Relaxed structures: ZnIn6GeN8

One point defect at a time was put into ZnIn6GeN8: In vacancy (site 6 of 6); Ge-on-In antisite (site 6 of 6). The perfect cell has 32 atoms. Its lattice was held, and the atoms relaxed.

ZnIn6GeN8 (Pm), relaxed in r2SCAN:
{"group": "Pm", "cell": {"a": 6.071, "b": 3.441, "c": 11.2, "beta": 90.13}, "sites": [["Ge", "1b", 0.4837, 0.5, 0.7524], ["In", "1a", 0.6665, 0, 0.5103], ["In", "1a", 0.671, 0, 0.9868], ["In", "1a", 0.997, 0, 0.2504], ["In", "1b", 0.1634, 0.5, 0.9939], ["In", "1b", 0.1708, 0.5, 0.509], ["In", "1b", 0.5007, 0.5, 0.2495], ["N", "1a", 0.0001, 0, 0.9313], ["N", "1a", 0.6364, 0, 0.7059], ["N", "1a", 0.6669, 0, 0.1801], ["N", "1a", 0.9967, 0, 0.4444], ["N", "1b", 0.1692, 0.5, 0.1868], ["N", "1b", 0.1897, 0.5, 0.7013], ["N", "1b", 0.4948, 0.5, 0.9194], ["N", "1b", 0.5012, 0.5, 0.4414], ["Zn", "1a", 0.0253, 0, 0.7555]]}

ZnIn6GeN8 (Pm), relaxed in PBEsol:
{"group": "Pm", "cell": {"a": 6.041, "b": 3.434, "c": 11.195, "beta": 90.15}, "sites": [["Ge", "1a", 0.4846, 0, 0.7522], ["In", "1a", 0.1631, 0, 0.9939], ["In", "1a", 0.1706, 0, 0.5093], ["In", "1a", 0.5009, 0, 0.2499], ["In", "1b", 0.6668, 0.5, 0.5104], ["In", "1b", 0.6707, 0.5, 0.9877], ["In", "1b", 0.9976, 0.5, 0.2506], ["N", "1a", 0.1691, 0, 0.1863], ["N", "1a", 0.1876, 0, 0.7013], ["N", "1a", 0.4952, 0, 0.9198], ["N", "1a", 0.5014, 0, 0.4415], ["N", "1b", 0, 0.5, 0.9305], ["N", "1b", 0.6405, 0.5, 0.7058], ["N", "1b", 0.6667, 0.5, 0.1804], ["N", "1b", 0.9973, 0.5, 0.444], ["Zn", "1b", 0.0213, 0.5, 0.7548]]}

ZnIn6GeN8 (Pm), relaxed in r2SCAN+D3(BJ)-ATM:
{"group": "Pm", "cell": {"a": 6.052, "b": 3.433, "c": 11.178, "beta": 90.15}, "sites": [["Ge", "1a", 0.484, 0, 0.7525], ["In", "1a", 0.1633, 0, 0.9937], ["In", "1a", 0.1708, 0, 0.5091], ["In", "1a", 0.5008, 0, 0.2497], ["In", "1b", 0.6668, 0.5, 0.5105], ["In", "1b", 0.6709, 0.5, 0.987], ["In", "1b", 0.9972, 0.5, 0.2504], ["N", "1a", 0.1692, 0, 0.1866], ["N", "1a", 0.1894, 0, 0.7014], ["N", "1a", 0.495, 0, 0.9194], ["N", "1a", 0.5014, 0, 0.4415], ["N", "1b", 0, 0.5, 0.9311], ["N", "1b", 0.6376, 0.5, 0.7061], ["N", "1b", 0.6668, 0.5, 0.1801], ["N", "1b", 0.997, 0.5, 0.4443], ["Zn", "1b", 0.0231, 0.5, 0.7551]]}

A neutral In vacancy (site 6 of 6) in ZnIn6GeN8 (Pm), 32-atom cell, spin-polarized, relaxed in r2SCAN:
31
Lattice="0 -6.8819 0 6.0715 -3.4409 -0.0067 -0.0127 3.4409 11.2004" pbc="T T T"
In 5.079 -8.602 0.067
In 1.987 -6.886 0.141
In 5.068 -5.161 0.068
In 1.987 -3.437 0.141
N 6.063 -6.88 0.785
N 6.063 -3.442 0.785
N 3.046 -5.161 0.896
N 3.063 -1.72 0.891
Zn 5.925 -6.896 2.762
Ge 3.087 -5.161 2.758
Zn 5.925 -3.426 2.762
Ge 3.135 -1.72 2.75
N 4.937 -5.161 3.16
N 4.91 -8.602 3.333
N 2.199 -6.88 3.279
N 2.199 -3.442 3.279
In 2.047 -3.416 5.461
In 5.003 -1.72 5.478
In 2.047 -0.025 5.461
N 2.888 -5.161 6.283
N 0.103 -3.58 6.266
N 3.029 -1.72 6.266
N 0.103 0.139 6.266
In 3.028 -5.161 8.402
In 0.006 -3.443 8.397
In 3.018 -1.72 8.418
In 0.006 0.002 8.397
N 5.038 -5.161 9.113
N 5.027 -1.72 9.126
N 2.012 -3.442 9.197
N 2.012 0.001 9.197

A neutral In vacancy (site 6 of 6) in ZnIn6GeN8 (Pm), 32-atom cell, spin-polarized, relaxed in PBEsol:
31
Lattice="0 -6.8684 0 6.041 -3.4342 -0.0078 -0.0146 3.4342 11.1949" pbc="T T T"
In 5.049 -8.586 0.069
In 1.979 -6.872 0.134
In 5.037 -5.151 0.069
In 1.979 -3.43 0.134
N 6.031 -6.867 0.789
N 6.031 -3.435 0.789
N 3.024 -5.151 0.889
N 3.043 -1.717 0.887
Zn 5.898 -6.863 2.768
Ge 3.093 -5.151 2.764
Zn 5.898 -3.44 2.768
Ge 3.112 -1.717 2.757
N 4.933 -5.151 3.16
N 4.904 -8.586 3.325
N 2.171 -6.871 3.277
N 2.171 -3.432 3.277
In 2.033 -3.412 5.457
In 4.984 -1.717 5.47
In 2.033 -0.023 5.457
N 2.874 -5.151 6.279
N 0.099 -3.574 6.268
N 3.013 -1.717 6.261
N 0.099 0.139 6.268
In 3.01 -5.151 8.387
In 0.002 -3.437 8.385
In 3.001 -1.717 8.408
In 0.002 0.002 8.385
N 5.013 -5.151 9.114
N 5.002 -1.717 9.126
N 2.001 -3.437 9.19
N 2.001 0.002 9.19

A neutral In vacancy (site 6 of 6) in ZnIn6GeN8 (Pm), 32-atom cell, spin-polarized, relaxed in r2SCAN+D3(BJ)-ATM:
31
Lattice="0 -6.8664 0 6.0519 -3.4332 -0.0078 -0.0147 3.4332 11.1784" pbc="T T T"
In 5.064 -8.583 0.07
In 1.981 -6.87 0.139
In 5.053 -5.15 0.067
In 1.981 -3.429 0.139
N 6.044 -6.864 0.787
N 6.044 -3.435 0.787
N 3.037 -5.15 0.895
N 3.052 -1.717 0.888
Ge 3.123 -1.717 2.743
Zn 5.917 -6.878 2.762
Ge 3.076 -5.15 2.755
Zn 5.917 -3.421 2.762
N 4.922 -5.15 3.166
N 4.895 -8.583 3.323
N 2.185 -6.866 3.269
N 2.185 -3.434 3.269
In 2.037 -3.407 5.447
In 2.037 -0.026 5.447
In 4.984 -1.717 5.463
N 0.096 -3.565 6.25
N 0.096 0.131 6.25
N 2.883 -5.15 6.264
N 3.016 -1.717 6.253
In 3.018 -5.15 8.381
In 0.003 -3.434 8.379
In 3.007 -1.717 8.4
In 0.003 0 8.379
N 5.021 -5.15 9.097
N 5.011 -1.717 9.107
N 2.004 -3.435 9.177
N 2.004 0.002 9.177

A neutral Ge-on-In antisite (site 6 of 6) in ZnIn6GeN8 (Pm), 32-atom cell, relaxed in r2SCAN:
32
Lattice="0 -6.8819 0 6.0715 -3.4409 -0.0067 -0.0127 3.4409 11.2004" pbc="T T T"
In 5.107 -5.161 0.037
In 5.1 -8.602 0.109
In 2.015 -6.875 0.144
In 2.015 -3.448 0.144
N 0.018 -3.426 0.805
N 0.018 -0.015 0.805
N 3.114 -5.161 0.942
N 3.071 -1.72 0.896
Zn 5.969 -6.882 2.776
Ge 3.119 -5.161 2.823
Zn 5.969 -3.44 2.776
Ge 3.127 -1.72 2.767
N 4.918 -8.602 3.329
N 2.193 -6.878 3.299
N 2.193 -3.444 3.299
N 4.912 -5.161 3.563
Ge 4.996 -5.161 5.473
In 1.997 -3.433 5.473
In 4.991 -1.72 5.471
In 1.997 -0.008 5.473
N 5.95 -6.711 6.113
N 5.95 -3.612 6.113
N 3.198 -5.161 6.172
N 2.994 -1.72 6.252
In 3.048 -5.161 8.389
In -0.008 -3.413 8.365
In 3.02 -1.72 8.401
In -0.008 -0.028 8.365
N 5.036 -5.161 9.143
N 5.05 -1.72 9.058
N 2.002 -3.449 9.151
N 2.002 0.008 9.151

A neutral Ge-on-In antisite (site 6 of 6) in ZnIn6GeN8 (Pm), 32-atom cell, relaxed in PBEsol:
32
Lattice="0 -6.8684 0 6.041 -3.4342 -0.0078 -0.0146 3.4342 11.1949" pbc="T T T"
In 5.082 -5.151 0.036
In 5.075 -8.586 0.106
In 2.005 -6.862 0.135
In 2.005 -3.441 0.135
N 0.016 -3.419 0.811
N 0.016 -0.015 0.811
N 3.094 -5.151 0.934
N 3.053 -1.717 0.891
Zn 5.952 -6.869 2.777
Ge 3.097 -5.151 2.822
Zn 5.952 -3.434 2.777
Ge 3.106 -1.717 2.768
N 4.906 -8.586 3.327
N 2.161 -6.866 3.297
N 2.161 -3.437 3.297
N 4.9 -5.151 3.554
Ge 4.973 -5.151 5.469
In 1.987 -3.426 5.469
In 4.969 -1.717 5.465
In 1.987 -0.008 5.469
N 5.923 -6.704 6.117
N 5.923 -3.599 6.117
N 3.173 -5.151 6.17
N 2.98 -1.717 6.249
In 6.029 -6.841 8.352
In 3.03 -5.151 8.381
In 6.029 -3.462 8.352
In 3.003 -1.717 8.394
N 5.01 -5.151 9.139
N 1.991 -3.442 9.145
N 5.025 -1.717 9.057
N 1.991 0.008 9.145

A neutral Ge-on-In antisite (site 6 of 6) in ZnIn6GeN8 (Pm), 32-atom cell, relaxed in r2SCAN+D3(BJ)-ATM:
32
Lattice="0 -6.8664 0 6.0519 -3.4332 -0.0078 -0.0147 3.4332 11.1784" pbc="T T T"
In 5.091 -5.15 0.036
In 5.083 -8.583 0.11
In 2.009 -6.859 0.142
In 2.009 -3.441 0.142
N 0.018 -3.418 0.806
N 0.018 -0.016 0.806
N 3.104 -5.15 0.939
N 3.06 -1.717 0.894
Zn 5.957 -6.866 2.773
Ge 3.107 -5.15 2.816
Zn 5.957 -3.433 2.773
Ge 3.115 -1.717 2.761
N 4.904 -8.583 3.321
N 2.181 -6.863 3.291
N 2.181 -3.437 3.291
N 4.897 -5.15 3.554
Ge 4.978 -5.15 5.461
In 1.988 -3.427 5.462
In 4.975 -1.717 5.459
In 1.988 -0.007 5.462
N 5.929 -6.695 6.1
N 5.929 -3.604 6.1
N 3.186 -5.15 6.158
N 2.983 -1.717 6.238
In -0.01 -3.405 8.347
In -0.01 -0.028 8.347
In 3.036 -5.15 8.37
In 3.009 -1.717 8.383
N 5.033 -1.717 9.04
N 5.018 -5.15 9.126
N 1.994 -3.441 9.132
N 1.994 0.008 9.132
